Relaxed structures: Ba2NdNbO6

The amount of P in Ba2NdNbO6 was varied, by putting it in place of one O atom (4-fold site) in cells of 20 and 10 atoms. In each cell the atoms and the lattice relaxed.

P substituting for O (4-fold site) in Ba2NdNbO6 (C2/m), 16.7% P, spin-polarized, relaxed in PBEsol (VASP):
10
Lattice="5.2295 -2.9337 -0.1063 5.5312 3.467 -0.2923 1.7241 3.1368 4.8214" pbc="T T T"
Nd 5.484 3.326 -0.14
Ba 6.992 0.087 0.791
O 2.097 0.418 1.037
O 4.477 -1.168 1.175
O 4.628 1.698 1.309
Nb 3.641 0.27 2.28
P 7.665 1.918 3.046
O 10.476 3.268 3.423
Ba 5.1 3.397 3.549
O 2.855 1.569 3.578
